Relaxed structures: TaSn3Se8

Sheets with different numbers of (100) layers were taken from layered TaSn3Se8, stacked as in the bulk. Indices refer to the conventional cell of the ordered crystal (P2/m). On the hexagonal axes of the simpler crystal in which Sn and Ta aren't told apart, (100) is of the type {0001}. Each sheet stands free in vacuum, and its atoms and in-plane lattice relaxed.

A sheet of TaSn3Se8 (P2/m), 1 layer, relaxed in PBE+D3(BJ) (VASP):
12
Lattice="13.4359 0 0 0 3.7234 0 0 0 16.2484" pbc="T T F"
Se 8.914 0 6.472
Se 5.582 1.862 6.524
Se 2.091 0 6.609
Se 12.403 1.862 6.58
Ta 0 0 8.124
Sn 6.718 0 8.124
Sn 10.049 1.862 8.073
Sn 3.387 1.862 8.176
Se 11.345 0 9.639
Se 1.033 1.862 9.668
Se 7.853 1.862 9.725
Se 4.522 0 9.777

A sheet of TaSn3Se8 (P2/m), 2 layers, relaxed in PBE+D3(BJ) (VASP):
24
Lattice="13.428 0 0 0 3.7253 0 0 0 22.2376" pbc="T T F"
Se 8.913 0 6.362
Se 5.57 1.863 6.411
Se 2.012 0 6.619
Se 12.477 1.863 6.659
Sn 10.055 1.863 7.95
Sn 6.717 0 8.015
Sn 3.399 1.863 8.068
Ta 13.415 0 8.306
Se 11.274 0 9.632
Se 7.848 1.863 9.61
Se 4.531 0 9.677
Se 1.104 1.863 9.741
Se 12.381 1.863 12.497
Se 2.211 0 12.606
Se 8.954 0 12.561
Se 5.637 1.863 12.627
Ta 0.07 0 13.932
Sn 6.768 0 14.222
Sn 10.086 1.863 14.169
Sn 3.43 1.863 14.288
Se 11.473 0 15.618
Se 1.008 1.863 15.579
Se 7.915 1.863 15.827
Se 4.572 0 15.876
